Relaxed structures from a DFT study of interstitial Cu in BaTiO3 (P4mm)

They can include metastable forms and reference structures, such as a clean host or a free molecule. Learned potentials proposed many of the starting structures, and made any amorphous part.

A periodic cell (Ba12CuO36Ti12, charge +1), relaxed in r2SCAN:
61
Lattice="-3.972 -7.944 -4.1134 3.972 -7.944 4.1134 -7.944 3.972 4.1134" pbc="T T T"
Ti -5.982 -5.932 -2.17
Cu -3.93 -7.636 -2.092
O -3.921 -9.974 -2.007
O -5.886 -7.953 -1.992
O -1.966 -7.954 -1.993
O -7.893 -5.979 -2.027
O -3.931 -5.728 -2.013
Ba -7.95 -3.986 -0.029
Ba -3.954 -3.987 0.004
O -1.946 -13.919 0.11
O -5.908 -9.924 0.117
O -9.922 -5.959 0.08
O -5.918 -5.974 0.129
O -1.97 -5.965 0.123
O -5.917 -2.002 0.106
O -1.94 -1.984 0.087
O -1.966 -9.943 0.161
Ba -3.945 -7.994 0.405
Ti -5.971 -9.96 1.949
Ti -9.952 -5.997 1.915
Ti -9.906 -1.953 1.94
Ti -5.96 -2.003 1.95
Ti -1.986 -2.018 1.935
Ti -1.968 -9.99 1.999
O -7.913 -9.933 2.04
Ti -6.009 -5.951 1.973
Ti -1.972 -5.959 1.978
O -5.897 -11.924 2.056
O -2.001 -11.914 2.127
O 0.045 -9.977 2.099
O -9.886 -7.941 2.075
O -5.951 -7.949 2.136
O -1.917 -7.938 2.143
O -3.914 -5.951 2.137
O -7.923 -5.942 2.081
O 0.058 -5.935 2.077
O -5.929 -3.967 2.106
O -1.944 -3.957 2.099
O -7.912 -1.987 2.079
O -3.912 -1.978 2.088
O -9.85 0.016 2.078
O -5.908 -0.002 2.074
O -3.939 -9.942 2.156
Ba -7.95 -7.965 4.044
Ba -3.958 -3.98 4.034
Ba -3.951 -7.953 4.096
Ba 0.042 -7.963 4.062
Ba -7.967 -3.978 4.077
Ba 0.024 -3.964 4.076
Ba -7.936 0.003 4.056
Ba -3.936 -0.007 4.066
O -5.965 -9.959 4.223
O -5.97 -5.971 4.175
O -1.911 -5.962 4.176
O -5.943 -1.968 4.166
Ti -6.003 -6.005 6.005
Ti -1.96 -6.009 6.008
Ti -5.991 -1.982 5.999
O -3.909 -5.992 6.107
O -5.967 -3.974 6.128
Ba -3.982 -4.045 7.768

A periodic cell (Ba12CuO36Ti12, charge +3), relaxed in r2SCAN:
61
Lattice="-3.972 -7.944 -4.1134 3.972 -7.944 4.1134 -7.944 3.972 4.1134" pbc="T T T"
Ti -6.027 -5.888 -2.195
O -2.017 -11.875 -2.036
O -3.948 -9.773 -2
O -5.782 -7.939 -1.987
Cu -3.953 -7.945 -2.018
O -2.125 -7.945 -1.981
O -3.954 -6.117 -1.975
O -7.886 -6.005 -2.025
O -2.023 -4.012 -2.029
Ba -3.953 -11.859 -0.01
Ba -7.884 -7.944 -0.024
Ba -0.025 -7.935 -0.016
Ba -7.933 -3.976 -0.043
Ba -3.954 -4.021 -0.009
O -1.957 -13.899 0.1
O -5.906 -9.896 0.137
O -9.914 -5.951 0.078
O -5.922 -2.01 0.132
O -1.955 -1.984 0.096
O -1.969 -9.924 0.191
O -5.936 -5.956 0.179
O -1.968 -5.954 0.18
Ba -3.936 -7.921 0.521
Ti -9.834 -6.034 1.899
Ti -2.046 -2.063 1.926
Ti -9.847 -1.912 1.916
Ti -1.938 -9.951 2.012
O -7.953 -9.902 2.042
Ti -5.949 -9.922 1.965
Ti -1.897 -5.956 2.013
Ti -5.933 -5.894 2.007
Ti -5.942 -1.979 1.957
O -1.919 -11.958 2.127
O -5.909 -11.937 2.058
O 0.031 -9.958 2.127
O -7.979 -5.905 2.107
O 0.034 -5.924 2.108
O -5.946 -3.947 2.139
O -1.906 -3.919 2.118
O -7.965 -2.017 2.084
O -3.921 -1.952 2.096
O -5.938 -0.011 2.087
O -3.934 -9.955 2.173
O -5.965 -7.946 2.167
O -1.918 -7.932 2.184
O -3.96 -5.909 2.181
Ba -7.943 -7.954 4.057
Ba -3.947 -7.931 4.116
Ba 0.037 -7.949 4.073
Ba -3.951 -3.961 4.064
Ba -7.936 0.017 4.053
O -5.972 -9.958 4.216
O -5.991 -5.964 4.206
O -1.925 -5.947 4.199
O -5.963 -1.951 4.187
Ti -6.006 -5.958 6.023
Ti -1.981 -5.989 6.025
Ti -5.972 -1.978 6.007
O -3.954 -6.005 6.135
O -5.985 -3.97 6.133
Ba -3.976 -3.988 7.746

A periodic cell (Ba12CuO36Ti12, charge +2, atomic moments summing to 0.9 μB), relaxed in r2SCAN:
61
Lattice="-3.972 -7.944 -4.1134 3.972 -7.944 4.1134 -7.944 3.972 4.1134" pbc="T T T"
Ti -6.002 -5.91 -2.187
O -1.989 -11.89 -2.032
O -3.944 -9.863 -2.004
O -5.871 -7.938 -1.991
Cu -3.951 -7.945 -2.04
O -2.031 -7.944 -1.983
O -7.896 -5.981 -2.025
O -3.951 -6.024 -1.979
O -1.996 -3.996 -2.024
Ba -3.949 -11.865 -0.018
Ba -7.889 -7.94 -0.034
Ba -0.025 -7.936 -0.021
Ba -7.937 -3.976 -0.031
Ba -3.954 -4.014 -0.012
O -1.957 -13.901 0.1
O -5.908 -9.899 0.134
O -9.911 -5.95 0.081
O -5.923 -2.007 0.129
O -1.955 -1.98 0.098
O -1.97 -9.925 0.186
O -5.938 -5.957 0.177
O -1.967 -5.952 0.178
Ba -3.936 -7.919 0.488
Ti -9.86 -6.012 1.908
Ti -2.02 -2.037 1.937
Ti -9.872 -1.939 1.928
Ti -1.945 -9.957 2.013
O -7.945 -9.907 2.042
Ti -5.949 -9.92 1.963
Ti -5.952 -5.904 2.008
Ti -1.913 -5.944 2.014
Ti -5.946 -1.979 1.96
O -5.911 -11.93 2.06
O -1.942 -11.942 2.129
O 0.032 -9.958 2.124
O -7.963 -5.935 2.111
O 0.032 -5.926 2.106
O -5.952 -3.956 2.138
O -1.934 -3.934 2.121
O -7.949 -1.994 2.089
O -3.93 -1.974 2.098
O -5.928 -0.005 2.086
O -3.94 -9.948 2.168
O -5.961 -7.952 2.165
O -1.925 -7.934 2.181
O -3.959 -5.92 2.177
Ba -7.946 -7.961 4.068
Ba 0.04 -7.952 4.079
Ba -3.952 -7.937 4.123
Ba -3.955 -3.962 4.059
Ba -7.938 0.023 4.061
O -5.97 -9.955 4.219
O -5.987 -5.967 4.206
O -1.925 -5.949 4.196
O -5.962 -1.952 4.186
Ti -6.002 -5.971 6.028
Ti -1.965 -5.985 6.025
Ti -5.975 -1.966 6.01
O -3.945 -5.996 6.136
O -5.982 -3.969 6.138
Ba -3.977 -3.986 7.755

A periodic cell (Ba12CuO36Ti12, charge +1), relaxed in r2SCAN:
61
Lattice="-3.972 -7.944 -4.1134 3.972 -7.944 4.1134 -7.944 3.972 4.1134" pbc="T T T"
Ti -5.979 -5.949 -2.163
Cu -3.972 -7.945 -2.081
O -1.976 -11.906 -2.025
O -3.951 -9.977 -1.995
O -6.011 -7.946 -1.981
O -7.932 -5.955 -2.018
O -3.964 -5.904 -1.974
O -1.983 -3.972 -2.026
Ba -3.955 -11.891 -0.01
Ba -0.035 -7.939 -0.012
Ba -7.949 -3.977 -0.037
Ba -3.968 -3.993 0
O -1.964 -13.916 0.119
O -5.924 -9.903 0.112
O -9.941 -5.943 0.099
O -5.942 -2.003 0.118
O -1.964 -1.972 0.109
O -1.986 -9.928 0.165
O -5.951 -5.964 0.159
O -1.983 -5.955 0.155
Ba -3.948 -7.924 0.413
Ti -5.962 -9.931 1.943
Ti -9.929 -5.985 1.934
Ti -9.925 -1.995 1.943
Ti -1.96 -9.966 2.004
O 1.954 -7.935 2.023
Ti -6.007 -5.927 2
Ti -1.964 -5.926 2.002
Ti -5.972 -1.99 1.956
Ti -2.019 -1.998 1.951
O -5.937 -11.92 2.054
O -1.982 -11.933 2.127
O 0.012 -9.96 2.115
O -7.954 -5.965 2.107
O 0.02 -5.927 2.102
O -9.854 -3.964 2.133
O -5.978 -3.965 2.129
O -1.972 -3.957 2.122
O -7.943 -1.963 2.087
O -3.959 -2.001 2.102
O -5.936 0.006 2.09
O -3.968 -9.94 2.152
O -5.965 -7.954 2.153
O -1.948 -7.945 2.163
O -3.962 -5.937 2.161
Ba -3.972 -3.97 4.038
Ba -7.968 -7.967 4.072
Ba -3.962 -7.951 4.115
Ba 0.025 -7.956 4.078
Ba -7.969 0.019 4.065
Ba -3.955 0.005 4.081
O -5.99 -9.959 4.226
O -5.993 -5.972 4.196
O -1.943 -5.956 4.19
O -5.977 -1.955 4.18
Ti -5.996 -6.004 6.024
Ti -1.951 -5.994 6.02
Ti -5.999 -1.963 6.01
O -3.965 -5.99 6.132
O -3.976 -1.969 6.149
Ba -3.999 -3.988 7.775

A periodic cell (Ba26CuO78Ti26, charge +1), relaxed in r2SCAN:
131
Lattice="11.9159 3.972 0 0 11.9159 -4.1134 3.972 0 12.3402" pbc="T T T"
Ti 1.953 9.904 -2.163
Ti 5.929 9.937 -2.152
Ti 9.908 9.928 -2.163
Ti 9.902 13.871 -2.17
O 5.938 7.949 -2.002
O 1.976 7.952 -2.006
O 3.948 9.941 -2.007
O 7.932 9.937 -2.009
O 11.903 9.938 -2.011
O 1.972 11.912 -1.974
O 5.945 11.925 -2.004
O 9.918 11.925 -2.008
O 7.953 13.909 -2.013
O 11.909 13.867 -1.97
Ba 3.964 3.977 -0.042
Ba 7.941 3.967 -0.033
Ba 3.953 7.944 -0.029
Ba 7.921 7.948 -0.042
Ba 11.899 7.939 -0.05
Ba 3.933 11.91 -0.02
Ba 7.925 11.913 -0.031
Ba 11.895 11.914 -0.014
O 1.962 1.977 0.118
O 5.946 1.985 0.111
O 9.932 5.942 0.113
O 1.972 5.955 0.111
O 5.953 5.952 0.103
O 5.938 9.929 0.107
O 9.915 9.928 0.108
O 1.966 9.918 0.166
O 9.913 13.89 0.167
Ti 1.969 5.941 1.949
Ti 5.93 5.952 1.945
Ti 9.88 5.995 1.943
Ti 9.906 9.915 1.946
Ti 1.994 2.029 1.952
Ti 5.94 1.984 1.952
Cu 11.909 4.255 2.045
Ti 1.997 9.87 2.005
Ti 5.951 9.918 1.951
Ti 9.867 13.851 2.008
O 3.963 1.991 2.103
O 2.028 3.985 2.106
O 5.954 3.968 2.102
O 9.933 3.961 2.138
O 7.949 5.948 2.101
O 3.976 5.958 2.095
O 11.91 6.175 2.11
O 1.982 7.922 2.122
O 5.96 7.933 2.093
O 9.868 7.951 2.103
O 3.969 9.908 2.121
O 7.927 9.935 2.093
O 11.904 9.905 2.103
O 5.935 11.914 2.099
O 9.909 11.897 2.128
O 11.905 13.866 2.174
Ba 3.954 11.906 4.044
Ba 3.966 3.967 4.087
Ba 7.947 3.965 4.092
Ba 3.969 7.916 4.08
Ba 7.935 7.927 4.077
Ba 11.895 7.939 4.116
Ba 7.919 11.899 4.084
Ba 11.889 11.886 4.085
O 5.949 1.986 4.221
O 5.954 5.949 4.225
O 5.969 9.904 4.191
O 9.91 9.919 4.234
O 13.891 9.919 4.23
O 9.899 13.883 4.238
O 13.884 13.862 4.201
O 1.957 1.981 4.254
O 9.932 5.945 4.263
Ba 11.892 3.907 4.549
Ti 5.964 9.88 6.02
Ti 13.844 13.847 6.027
Ti 5.931 1.977 6.061
Ti 5.936 5.941 6.064
Ti 9.877 5.978 6.106
Ti 13.892 5.973 6.101
O 3.974 9.886 6.144
Ti 9.907 9.931 6.074
Ti 13.883 9.914 6.066
Ti 9.892 13.894 6.074
O 3.971 2 6.224
O 7.925 1.972 6.235
O 5.955 3.977 6.216
O 3.968 5.963 6.217
O 7.935 5.965 6.231
O 5.96 7.94 6.209
O 9.912 7.944 6.24
O 13.897 7.958 6.23
O 7.929 9.919 6.214
O 11.902 9.931 6.224
O 5.973 11.919 6.152
O 9.907 11.912 6.228
O 13.885 11.914 6.217
O 11.911 13.886 6.21
O 9.898 3.967 6.283
O 13.906 3.975 6.272
O 11.915 5.967 6.272
Ba 3.952 11.864 7.778
Ba 3.96 3.984 8.196
Ba 7.932 3.98 8.198
Ba 3.955 7.941 8.188
Ba 7.921 7.954 8.205
Ba 11.886 7.959 8.201
Ba 7.907 11.911 8.195
Ba 11.893 11.91 8.198
O 5.959 2.002 8.308
Ba 11.889 3.965 8.25
O 5.944 5.965 8.342
O 9.906 5.97 8.349
O 13.887 5.987 8.322
O 5.922 9.935 8.339
O 9.906 9.938 8.345
O 13.889 9.937 8.341
O 13.906 13.904 8.331
Ti 5.955 2.003 10.135
Ti 13.854 5.98 10.147
Ti 5.933 5.959 10.181
Ti 9.894 5.965 10.187
O 3.973 2.006 10.276
O 7.936 1.998 10.331
O 5.952 3.98 10.323
O 9.926 3.971 10.335
O 13.863 3.968 10.268
O 7.931 5.962 10.335
O 11.911 5.969 10.326
O 13.887 7.947 10.328

A periodic cell (Ba26CuO78Ti26, charge +3), relaxed in r2SCAN:
131
Lattice="11.9159 3.972 0 0 11.9159 -4.1134 3.972 0 12.3402" pbc="T T T"
Ti 2.072 9.855 -2.176
Ti 9.966 9.892 -2.153
Ti 9.852 13.82 -2.192
Ti 6.014 9.95 -2.144
O 1.936 8.001 -1.994
O 5.938 7.984 -1.988
O 3.921 10 -1.998
O 7.936 9.973 -1.997
O 11.908 9.953 -1.989
O 1.827 11.918 -1.96
O 5.965 11.945 -1.983
O 9.974 11.976 -2
O 7.976 13.949 -2.013
O 11.904 14.061 -1.972
Ba 7.935 3.98 -0.055
Ba 3.982 3.993 -0.048
Ba 11.918 7.946 -0.047
Ba 3.971 7.952 -0.011
Ba 7.921 7.959 -0.039
Ba 3.958 11.915 0.02
Ba 7.937 11.921 -0.008
Ba 11.91 11.952 0.009
O 1.982 1.982 0.114
O 5.955 1.987 0.128
O 1.978 5.961 0.131
O 5.96 5.952 0.116
O 9.941 5.954 0.088
O 5.95 9.931 0.124
O 9.935 9.936 0.119
O 1.977 9.933 0.186
O 9.929 13.908 0.183
Ti 2.062 2.069 1.936
Ti 9.842 6.038 1.92
Ti 5.955 1.988 1.956
Ti 1.938 5.998 1.963
Ti 5.889 5.953 1.955
Ti 2.021 9.914 2.026
Ti 5.966 9.927 1.967
Ti 9.919 9.974 1.953
Ti 9.89 13.897 2.017
O 3.941 1.941 2.112
O 1.943 3.919 2.115
O 5.951 3.944 2.115
O 10.081 3.974 2.137
Cu 11.911 3.975 2.11
O 11.92 5.805 2.142
O 3.983 5.92 2.106
O 7.995 5.892 2.098
O 1.996 7.903 2.132
O 5.977 7.903 2.104
O 9.982 7.891 2.103
O 3.985 9.895 2.135
O 7.961 9.893 2.101
O 11.925 9.912 2.113
O 5.958 11.897 2.108
O 9.921 11.877 2.129
O 7.936 13.881 2.13
O 11.913 13.861 2.19
O 13.931 15.874 2.198
Ba 3.982 3.967 4.105
Ba 7.964 3.971 4.117
Ba 3.984 7.919 4.095
Ba 7.952 7.925 4.082
Ba 11.913 7.914 4.125
Ba 3.983 11.908 4.06
Ba 7.938 11.897 4.091
Ba 11.899 11.897 4.099
O 5.962 1.986 4.236
O 5.974 5.944 4.227
O 5.984 9.902 4.198
O 9.933 9.905 4.231
O 13.902 9.905 4.228
O 9.911 13.884 4.241
O 13.896 13.862 4.212
O 1.982 1.98 4.298
O 9.936 5.947 4.298
Ba 11.916 3.978 4.658
Ti 5.994 9.868 6.029
Ti 13.875 13.843 6.037
Ti 5.965 1.986 6.076
Ti 5.957 5.935 6.063
Ti 9.891 6.01 6.131
Ti 13.938 6.006 6.136
Ti 9.934 9.934 6.063
Ti 13.902 9.916 6.061
Ti 9.919 13.897 6.069
O 3.984 1.997 6.247
O 5.972 3.978 6.218
O 3.978 5.969 6.221
O 7.934 5.969 6.248
O 5.969 7.951 6.209
O 9.918 7.952 6.25
O 13.917 7.961 6.247
O 3.973 9.901 6.156
O 7.942 9.926 6.212
O 11.915 9.921 6.22
O 5.991 11.941 6.152
O 9.918 11.915 6.226
O 13.891 11.915 6.216
O 11.912 13.897 6.216
O 9.898 3.955 6.312
O 11.914 5.987 6.31
Ba 3.975 11.915 7.752
Ba 3.99 3.988 8.202
Ba 7.946 3.987 8.213
Ba 3.978 7.944 8.174
Ba 7.95 7.952 8.203
Ba 11.906 7.966 8.211
Ba 7.945 11.915 8.177
Ba 11.899 11.901 8.176
O 5.979 2.011 8.314
Ba 11.904 3.976 8.278
O 13.903 6.002 8.331
O 5.947 9.948 8.332
O 13.906 13.912 8.322
O 5.953 5.981 8.359
O 9.907 5.986 8.365
O 9.92 9.951 8.363
O 13.906 9.954 8.36
Ti 5.985 1.986 10.136
Ti 5.96 5.919 10.188
Ti 9.914 5.976 10.197
Ti 13.87 5.967 10.156
O 3.981 2.036 10.278
O 7.944 2.009 10.335
O 5.965 4.006 10.331
O 9.931 3.991 10.341
O 13.872 3.994 10.271
O 11.913 5.995 10.329
O 13.895 7.982 10.335
O 7.929 5.998 10.351

A periodic cell (Ba26CuO78Ti26, charge +2, atomic moments summing to 0.9 μB), relaxed in r2SCAN:
131
Lattice="11.9159 3.972 0 0 11.9159 -4.1134 3.972 0 12.3402" pbc="T T T"
Ti 2.044 9.876 -2.163
Ti 9.942 9.911 -2.154
Ti 9.873 13.84 -2.177
Ti 5.985 9.941 -2.141
O 1.963 7.973 -1.994
O 5.947 7.965 -1.99
O 11.916 9.942 -1.995
O 3.945 9.961 -1.997
O 7.945 9.955 -1.998
O 1.917 11.92 -1.967
O 5.959 11.93 -1.99
O 9.95 11.945 -2
O 7.963 13.919 -2.009
O 11.91 13.97 -1.975
Ba 3.979 3.983 -0.042
Ba 7.941 3.971 -0.046
Ba 3.974 7.945 -0.016
Ba 11.914 7.938 -0.042
Ba 7.924 7.957 -0.034
Ba 3.954 11.913 0.001
Ba 7.936 11.915 -0.012
Ba 11.911 11.942 -0.004
O 1.979 1.976 0.114
O 5.954 1.98 0.125
O 9.938 5.949 0.094
O 1.98 5.955 0.124
O 5.96 5.953 0.119
O 5.95 9.93 0.117
O 9.932 9.932 0.12
O 1.978 9.932 0.177
O 9.929 13.906 0.176
Ti 2.035 2.046 1.943
Ti 9.861 6.015 1.929
Ti 5.952 1.983 1.959
Ti 1.959 5.973 1.957
Ti 5.916 5.951 1.958
Ti 2.014 9.89 2.016
Ti 5.965 9.923 1.96
Ti 9.925 9.952 1.954
Ti 9.89 13.884 2.012
O 3.953 1.967 2.111
O 1.966 3.945 2.114
O 5.955 3.958 2.114
O 9.988 3.972 2.132
Cu 11.908 3.978 2.08
O 3.973 5.932 2.106
O 7.968 5.929 2.101
O 11.914 5.898 2.133
O 1.994 7.914 2.128
O 5.967 7.92 2.104
O 9.949 7.915 2.106
O 3.982 9.902 2.128
O 7.953 9.908 2.102
O 11.918 9.914 2.112
O 5.956 11.908 2.108
O 9.921 11.891 2.131
O 7.937 13.885 2.129
O 11.915 13.87 2.181
Ba 3.979 3.973 4.101
Ba 7.962 3.975 4.109
Ba 3.981 7.92 4.092
Ba 7.95 7.932 4.082
Ba 11.909 7.922 4.114
Ba 3.981 11.909 4.051
Ba 7.937 11.899 4.092
Ba 11.899 11.894 4.095
O 5.959 1.988 4.232
O 5.968 5.954 4.226
O 5.98 9.903 4.189
O 9.927 9.914 4.236
O 13.9 9.914 4.231
O 9.911 13.885 4.241
O 13.896 13.865 4.207
O 1.981 1.987 4.288
O 9.932 5.956 4.292
Ba 11.914 3.975 4.621
Ti 5.987 9.878 6.018
Ti 13.867 13.851 6.032
Ti 5.964 1.985 6.074
Ti 5.954 5.942 6.064
Ti 9.894 6.008 6.129
Ti 13.935 5.995 6.127
Ti 9.929 9.938 6.068
Ti 13.898 9.917 6.065
O 5.989 11.921 6.149
Ti 9.913 13.896 6.07
O 3.982 1.999 6.242
O 5.967 3.979 6.221
O 3.977 5.969 6.221
O 7.933 5.973 6.248
O 5.969 7.946 6.211
O 13.912 7.962 6.247
O 3.977 9.896 6.151
O 7.942 9.923 6.215
O 11.913 9.928 6.227
O 9.918 11.916 6.23
O 13.89 11.913 6.218
O 11.913 13.89 6.213
O 9.904 3.965 6.301
O 13.925 3.97 6.299
O 11.91 5.987 6.3
O 9.915 7.958 6.252
Ba 3.974 11.909 7.75
Ba 3.983 3.991 8.201
Ba 7.943 3.989 8.206
Ba 3.975 7.948 8.181
Ba 7.942 7.95 8.208
Ba 11.9 7.966 8.208
Ba 7.936 11.909 8.185
Ba 11.899 11.901 8.186
O 5.975 2.006 8.314
Ba 11.9 3.975 8.267
O 13.898 5.995 8.324
O 5.947 9.94 8.343
O 13.908 13.905 8.332
O 5.954 5.976 8.359
O 9.911 5.982 8.367
O 9.919 9.942 8.365
O 13.904 9.946 8.358
Ti 5.981 2.002 10.135
Ti 13.866 5.985 10.148
Ti 5.949 5.941 10.188
Ti 9.908 5.97 10.2
O 3.976 2.023 10.271
O 7.941 2.001 10.335
O 5.965 3.985 10.329
O 9.93 3.979 10.338
O 13.872 3.978 10.262
O 11.915 5.984 10.328
O 13.892 7.963 10.333
O 7.936 5.98 10.35

A periodic cell (Ba26CuO78Ti26, charge +1), relaxed in r2SCAN:
131
Lattice="11.9159 3.972 0 0 11.9159 -4.1134 3.972 0 12.3402" pbc="T T T"
Ti 1.993 9.907 -2.153
Ti 9.92 9.935 -2.159
Ti 9.892 13.88 -2.159
Ti 5.948 9.936 -2.147
O 5.953 7.948 -1.996
O 1.993 7.952 -2
O 3.962 9.923 -2
O 7.939 9.938 -2.004
O 11.913 9.938 -2.004
O 2.05 11.925 -1.969
O 5.945 11.921 -2
O 9.919 11.923 -2.002
O 11.92 13.843 -1.971
O 7.947 13.888 -2.007
Ba 3.97 3.973 -0.034
Ba 7.945 3.968 -0.036
Ba 3.967 7.941 -0.022
Ba 7.935 7.945 -0.035
Ba 11.911 7.933 -0.04
Ba 3.957 11.915 -0.01
Ba 7.934 11.913 -0.024
Ba 11.907 11.921 -0.01
O 1.968 1.971 0.115
O 5.953 1.984 0.114
O 9.942 5.938 0.109
O 1.979 5.951 0.113
O 5.959 5.952 0.106
O 5.952 9.928 0.114
O 9.928 9.924 0.111
O 1.972 9.931 0.158
O 9.927 13.903 0.156
Ti 1.998 1.997 1.95
Ti 5.947 5.95 1.949
Ti 9.899 5.97 1.941
Ti 9.923 9.917 1.948
Ti 5.944 1.982 1.955
Cu 11.911 3.962 2.031
Ti 1.977 5.941 1.951
Ti 2.005 9.885 1.997
Ti 5.962 9.917 1.956
Ti 9.889 13.867 1.998
O 3.97 2.001 2.103
O 1.992 3.966 2.106
O 5.968 3.97 2.106
O 9.868 3.967 2.141
O 3.976 5.945 2.099
O 7.952 5.961 2.1
O 11.914 6.011 2.135
O 1.987 7.925 2.116
O 5.959 7.934 2.096
O 9.918 7.929 2.102
O 3.973 9.912 2.118
O 7.943 9.919 2.098
O 11.913 9.912 2.104
O 5.951 11.913 2.104
O 9.916 11.895 2.121
O 11.904 13.875 2.163
Ba 3.97 11.91 4.045
Ba 3.971 3.967 4.084
Ba 7.947 3.971 4.103
Ba 3.976 7.919 4.079
Ba 7.949 7.926 4.074
Ba 11.907 7.926 4.1
Ba 7.935 11.901 4.082
Ba 11.899 11.89 4.079
O 5.955 1.988 4.227
O 5.96 5.955 4.229
O 5.974 9.905 4.194
O 9.923 9.916 4.233
O 13.897 9.919 4.231
O 9.91 13.885 4.238
O 13.888 13.864 4.2
O 1.976 1.984 4.274
O 9.929 5.95 4.278
Ba 11.907 3.973 4.56
Ti 5.981 9.888 6.021
Ti 13.865 13.854 6.024
Ti 5.952 1.984 6.068
Ti 5.943 5.949 6.069
Ti 9.886 5.993 6.118
Ti 13.918 5.991 6.115
O 3.969 9.896 6.149
Ti 9.924 9.933 6.071
Ti 13.892 9.922 6.066
O 5.983 11.92 6.147
Ti 9.913 13.895 6.073
O 3.977 2 6.236
O 7.931 1.974 6.231
O 5.957 3.982 6.219
O 3.972 5.97 6.219
O 7.935 5.97 6.242
O 5.962 7.949 6.215
O 9.915 7.95 6.245
O 13.907 7.96 6.236
O 7.934 9.922 6.214
O 11.909 9.929 6.223
O 9.918 11.91 6.226
O 13.887 11.916 6.218
O 11.915 13.889 6.212
O 9.904 3.964 6.285
O 13.913 3.971 6.28
O 11.913 5.98 6.282
Ba 3.964 11.912 7.756
Ba 3.972 3.992 8.202
Ba 7.941 3.985 8.2
Ba 11.899 3.971 8.249
Ba 3.964 7.956 8.193
Ba 7.931 7.955 8.211
Ba 11.897 7.964 8.206
Ba 7.926 11.912 8.193
Ba 11.903 11.913 8.2
O 5.973 2.006 8.307
O 5.95 5.971 8.348
O 13.893 5.992 8.316
O 9.917 9.938 8.35
O 13.898 9.942 8.344
O 13.912 13.915 8.344
O 9.911 5.973 8.351
O 5.935 9.947 8.35
Ti 5.978 2.013 10.131
Ti 13.864 5.989 10.141
Ti 5.944 5.964 10.187
Ti 9.906 5.967 10.191
O 3.976 2.02 10.265
O 7.941 1.996 10.33
O 5.963 3.978 10.325
O 9.931 3.971 10.335
O 13.868 3.975 10.261
O 7.941 5.962 10.34
O 11.918 5.97 10.326
O 13.892 7.95 10.331

A periodic cell (Ba12CuO36Ti12, charge +3), relaxed in HSE06:
61
Lattice="-3.972 -7.944 -4.1134 3.972 -7.944 4.1134 -7.944 3.972 4.1134" pbc="T T T"
Ti -6.029 -5.882 -2.222
O -2.016 -11.869 -2.037
O -3.944 -9.758 -1.997
O -5.766 -7.939 -1.985
Cu -3.949 -7.943 -2.014
O -2.134 -7.943 -1.975
O -3.949 -6.128 -1.966
O -7.873 -6.01 -2.023
O -2.025 -4.018 -2.031
Ba -7.933 -3.976 -0.063
Ba -3.959 -11.856 -0.02
Ba -7.878 -7.948 -0.039
Ba -0.031 -7.933 -0.03
Ba -3.955 -4.026 -0.019
O -1.961 -13.892 0.116
O -9.902 -5.959 0.096
O -1.96 -1.993 0.114
O -5.908 -9.899 0.169
O -1.969 -9.928 0.221
O -5.94 -5.952 0.217
O -1.965 -5.949 0.219
O -5.92 -2.015 0.154
Ba -3.939 -7.915 0.547
Ti -5.957 -9.924 1.948
Ti -9.83 -6.04 1.876
Ti -2.047 -2.067 1.9
Ti -5.944 -1.979 1.931
Ti -9.842 -1.906 1.889
Ti -1.939 -9.954 1.991
Ti -5.938 -5.883 1.996
Ti -1.888 -5.949 2.001
O -1.915 -11.962 2.13
O -5.914 -11.939 2.068
O 0.033 -9.955 2.131
O -7.952 -9.911 2.05
O -7.984 -5.903 2.115
O 0.036 -5.927 2.114
O -5.944 -3.945 2.149
O -1.903 -3.912 2.126
O -7.966 -2.019 2.084
O -3.911 -1.95 2.099
O -5.936 -0.015 2.083
O -3.929 -9.951 2.172
O -5.963 -7.95 2.168
O -1.923 -7.929 2.184
O -3.963 -5.914 2.187
Ba -7.946 -7.956 4.034
Ba -3.954 -3.963 4.045
Ba -7.936 0.015 4.029
Ba -3.947 -7.927 4.11
Ba 0.031 -7.948 4.056
O -5.967 -9.953 4.232
O -6.001 -5.968 4.231
O -1.922 -5.948 4.223
O -5.967 -1.949 4.214
Ti -6.023 -5.959 6.003
Ti -1.986 -5.994 6.004
Ti -5.978 -1.978 5.988
O -3.945 -5.999 6.139
O -5.982 -3.971 6.137
Ba -3.979 -3.993 7.731

A periodic cell (Ba12CuO36Ti12, charge +2, net moment 1 μB), relaxed in HSE06:
61
Lattice="-3.972 -7.944 -4.1134 3.972 -7.944 4.1134 -7.944 3.972 4.1134" pbc="T T T"
Ti -6.003 -5.91 -2.207
O -1.987 -11.887 -2.032
O -3.941 -9.859 -1.999
O -5.865 -7.939 -1.988
Cu -3.948 -7.944 -2.035
O -2.031 -7.942 -1.98
O -7.889 -5.98 -2.02
O -3.946 -6.026 -1.972
O -1.992 -3.998 -2.026
Ba -7.882 -7.944 -0.052
Ba -3.951 -11.859 -0.031
Ba -0.038 -7.932 -0.038
Ba -7.94 -3.974 -0.05
Ba -3.954 -4.023 -0.026
O -1.961 -13.894 0.125
O -9.903 -5.957 0.109
O -5.923 -2.009 0.149
O -1.961 -1.989 0.12
O -5.907 -9.899 0.162
O -1.969 -9.928 0.215
O -5.94 -5.954 0.209
O -1.965 -5.949 0.21
Ba -3.935 -7.914 0.506
Ti -5.955 -9.922 1.941
Ti -9.861 -6.013 1.892
Ti -5.948 -1.98 1.933
Ti -2.024 -2.039 1.911
Ti -9.872 -1.937 1.905
Ti -1.946 -9.963 1.99
Ti -5.962 -5.899 1.99
Ti -1.911 -5.938 1.996
O -5.92 -11.93 2.07
O -1.941 -11.945 2.135
O 0.034 -9.956 2.128
O -7.941 -9.916 2.051
O -7.965 -5.936 2.119
O 0.036 -5.926 2.111
O -5.951 -3.955 2.145
O -1.934 -3.929 2.13
O -7.947 -1.99 2.088
O -3.924 -1.976 2.103
O -5.926 -0.004 2.085
O -3.937 -9.938 2.168
O -5.951 -7.953 2.165
O -1.933 -7.931 2.18
O -3.959 -5.929 2.182
Ba -7.951 -7.967 4.047
Ba -3.959 -3.964 4.04
Ba -7.94 0.026 4.042
Ba 0.042 -7.95 4.064
Ba -3.948 -7.933 4.116
O -5.963 -9.948 4.241
O -5.994 -5.97 4.23
O -1.923 -5.95 4.222
O -5.965 -1.951 4.212
Ti -6.011 -5.974 6.007
Ti -1.964 -5.988 6.004
Ti -5.98 -1.965 5.99
O -3.94 -5.99 6.142
O -5.976 -3.969 6.142
Ba -3.983 -3.991 7.737
